Relaxed structures: V9Ti2Re

Biaxial strain was applied to V9Ti2Re in the (010) plane. Positive strain is tensile. Indices refer to the conventional cell of the ordered crystal (Cmmm). On the tetragonal axes of the simpler crystal in which Ti and Re aren't told apart, (010) is of the type {110}. The atoms and the rest of the lattice relaxed, so that the only stress is the imposed one.

V9Ti2Re (Cmmm), relaxed in r2SCAN:
{"group": "Cmmm", "cell": {"a": 4.251, "b": 13.012, "c": 6.035}, "sites": [["Re", "2d", 0, 0, 0.5], ["Ti", "4j", 0, 0.3285, 0.5], ["V", "2a", 0, 0, 0], ["V", "4i", 0, 0.3326, 0], ["V", "4l", 0, 0.5, 0.2457], ["V", "8n", 0, 0.159, 0.2357]]}

V9Ti2Re (Cmmm), relaxed in HSE03:
{"group": "Cmmm", "cell": {"a": 4.184, "b": 13.098, "c": 6.028}, "sites": [["Re", "2d", 0, 0, 0.5], ["Ti", "4j", 0, 0.3268, 0.5], ["V", "2a", 0, 0, 0], ["V", "4i", 0, 0.3322, 0], ["V", "4l", 0, 0.5, 0.2455], ["V", "8n", 0, 0.1574, 0.2326]]}

V9Ti2Re (Cmmm), +1% biaxial strain in the (010) plane, relaxed in r2SCAN:
{"group": "Cmmm", "cell": {"a": 4.294, "b": 12.846, "c": 6.095}, "sites": [["Re", "2d", 0, 0, 0.5], ["Ti", "4j", 0, 0.3293, 0.5], ["V", "2a", 0, 0, 0], ["V", "4i", 0, 0.3332, 0], ["V", "4l", 0, 0.5, 0.2449], ["V", "8n", 0, 0.1588, 0.2357]]}

V9Ti2Re (Cmmm), +1% biaxial strain in the (010) plane, relaxed in PBEsol:
{"group": "Cmmm", "cell": {"a": 4.255, "b": 12.72, "c": 6.054}, "sites": [["Re", "2c", 0, 0.5, 0.5], ["Ti", "4j", 0, 0.1699, 0.5], ["V", "2b", 0, 0.5, 0], ["V", "4i", 0, 0.1667, 0], ["V", "4k", 0, 0, 0.2451], ["V", "8n", 0, 0.3396, 0.2365]]}

V9Ti2Re (Cmmm), +1% biaxial strain in the (010) plane, relaxed in HSE03:
{"group": "Cmmm", "cell": {"a": 4.237, "b": 12.913, "c": 6.081}, "sites": [["Re", "2d", 0, 0, 0.5], ["Ti", "4j", 0, 0.3276, 0.5], ["V", "2a", 0, 0, 0], ["V", "4i", 0, 0.3328, 0], ["V", "4l", 0, 0.5, 0.2442], ["V", "8n", 0, 0.157, 0.2324]]}

V9Ti2Re (Cmmm), +1% biaxial strain in the (010) plane, relaxed in HSE06:
{"group": "Cmmm", "cell": {"a": 4.242, "b": 12.911, "c": 6.074}, "sites": [["Re", "2d", 0, 0, 0.5], ["Ti", "4j", 0, 0.3272, 0.5], ["V", "2a", 0, 0, 0], ["V", "4i", 0, 0.333, 0], ["V", "4l", 0, 0.5, 0.2438], ["V", "8n", 0, 0.1565, 0.2321]]}

V9Ti2Re (Cmmm), +2% biaxial strain in the (010) plane, relaxed in r2SCAN:
{"group": "Cmmm", "cell": {"a": 4.336, "b": 12.664, "c": 6.156}, "sites": [["Re", "2c", 0, 0.5, 0.5], ["Ti", "4j", 0, 0.1697, 0.5], ["V", "2b", 0, 0.5, 0], ["V", "4i", 0, 0.1661, 0], ["V", "4k", 0, 0, 0.2437], ["V", "8n", 0, 0.3412, 0.2358]]}

V9Ti2Re (Cmmm), +2% biaxial strain in the (010) plane, relaxed in PBEsol:
{"group": "Cmmm", "cell": {"a": 4.297, "b": 12.558, "c": 6.114}, "sites": [["Re", "2d", 0, 0, 0.5], ["Ti", "4j", 0, 0.3308, 0.5], ["V", "2a", 0, 0, 0], ["V", "4i", 0, 0.3337, 0], ["V", "4l", 0, 0.5, 0.2443], ["V", "8n", 0, 0.1602, 0.2365]]}

V9Ti2Re (Cmmm), +2% biaxial strain in the (010) plane, relaxed in HSE03:
{"group": "Cmmm", "cell": {"a": 4.279, "b": 12.716, "c": 6.141}, "sites": [["Re", "2c", 0, 0.5, 0.5], ["Ti", "4j", 0, 0.1712, 0.5], ["V", "2b", 0, 0.5, 0], ["V", "4i", 0, 0.1663, 0], ["V", "4k", 0, 0, 0.2426], ["V", "8n", 0, 0.3435, 0.2326]]}

V9Ti2Re (Cmmm), +2% biaxial strain in the (010) plane, relaxed in HSE06:
{"group": "Cmmm", "cell": {"a": 4.284, "b": 12.706, "c": 6.134}, "sites": [["Re", "2d", 0, 0, 0.5], ["Ti", "4j", 0, 0.3285, 0.5], ["V", "2a", 0, 0, 0], ["V", "4i", 0, 0.334, 0], ["V", "4l", 0, 0.5, 0.242], ["V", "8n", 0, 0.1558, 0.2325]]}

V9Ti2Re (Cmmm), +3% biaxial strain in the (010) plane, relaxed in r2SCAN:
{"group": "Cmmm", "cell": {"a": 4.379, "b": 12.491, "c": 6.216}, "sites": [["Re", "2d", 0, 0, 0.5], ["Ti", "4j", 0, 0.3311, 0.5], ["V", "2a", 0, 0, 0], ["V", "4i", 0, 0.3345, 0], ["V", "4l", 0, 0.5, 0.2423], ["V", "8n", 0, 0.159, 0.2361]]}

V9Ti2Re (Cmmm), +3% biaxial strain in the (010) plane, relaxed in PBEsol:
{"group": "Cmmm", "cell": {"a": 4.339, "b": 12.373, "c": 6.174}, "sites": [["Re", "2d", 0, 0, 0.5], ["Ti", "4j", 0, 0.3317, 0.5], ["V", "2a", 0, 0, 0], ["V", "4i", 0, 0.3342, 0], ["V", "4l", 0, 0.5, 0.2427], ["V", "8n", 0, 0.1604, 0.2368]]}

V9Ti2Re (Cmmm), +3% biaxial strain in the (010) plane, relaxed in HSE03:
{"group": "Cmmm", "cell": {"a": 4.321, "b": 12.515, "c": 6.202}, "sites": [["Re", "2d", 0, 0, 0.5], ["Ti", "4j", 0, 0.3299, 0.5], ["V", "2a", 0, 0, 0], ["V", "4i", 0, 0.335, 0], ["V", "4l", 0, 0.5, 0.2417], ["V", "8n", 0, 0.1568, 0.2327]]}

V9Ti2Re (Cmmm), +3% biaxial strain in the (010) plane, relaxed in HSE06:
{"group": "Cmmm", "cell": {"a": 4.326, "b": 12.516, "c": 6.194}, "sites": [["Re", "2c", 0, 0.5, 0.5], ["Ti", "4j", 0, 0.1706, 0.5], ["V", "2b", 0, 0.5, 0], ["V", "4i", 0, 0.165, 0], ["V", "4k", 0, 0, 0.2413], ["V", "8n", 0, 0.3439, 0.2326]]}

V9Ti2Re (Cmmm), +3% biaxial strain in the (010) plane, other dimensions held, relaxed in r2SCAN:
{"group": "Cmmm", "cell": {"a": 4.379, "b": 13.012, "c": 6.216}, "sites": [["Re", "2d", 0, 0, 0.5], ["Ti", "4j", 0, 0.3295, 0.5], ["V", "2a", 0, 0, 0], ["V", "4i", 0, 0.3342, 0], ["V", "4l", 0, 0.5, 0.2452], ["V", "8n", 0, 0.1567, 0.2351]]}

V9Ti2Re (Cmmm), +3% biaxial strain in the (010) plane, other dimensions held, relaxed in PBEsol:
{"group": "Cmmm", "cell": {"a": 4.339, "b": 12.893, "c": 6.174}, "sites": [["Re", "2d", 0, 0, 0.5], ["Ti", "4j", 0, 0.3304, 0.5], ["V", "2a", 0, 0, 0], ["V", "4i", 0, 0.334, 0], ["V", "4l", 0, 0.5, 0.2454], ["V", "8n", 0, 0.1581, 0.2359]]}

V9Ti2Re (Cmmm), +3% biaxial strain in the (010) plane, other dimensions held, relaxed in HSE03:
{"group": "Cmmm", "cell": {"a": 4.321, "b": 13.084, "c": 6.202}, "sites": [["Re", "2d", 0, 0, 0.5], ["Ti", "4j", 0, 0.3283, 0.5], ["V", "2a", 0, 0, 0], ["V", "4i", 0, 0.3343, 0], ["V", "4l", 0, 0.5, 0.2443], ["V", "8n", 0, 0.1549, 0.2317]]}

V9Ti2Re (Cmmm), +3% biaxial strain in the (010) plane, other dimensions held, relaxed in HSE06:
{"group": "Cmmm", "cell": {"a": 4.326, "b": 13.073, "c": 6.194}, "sites": [["Re", "2c", 0, 0.5, 0.5], ["Ti", "4j", 0, 0.172, 0.5], ["V", "2b", 0, 0.5, 0], ["V", "4i", 0, 0.1653, 0], ["V", "4k", 0, 0, 0.2435], ["V", "8n", 0, 0.3456, 0.2316]]}
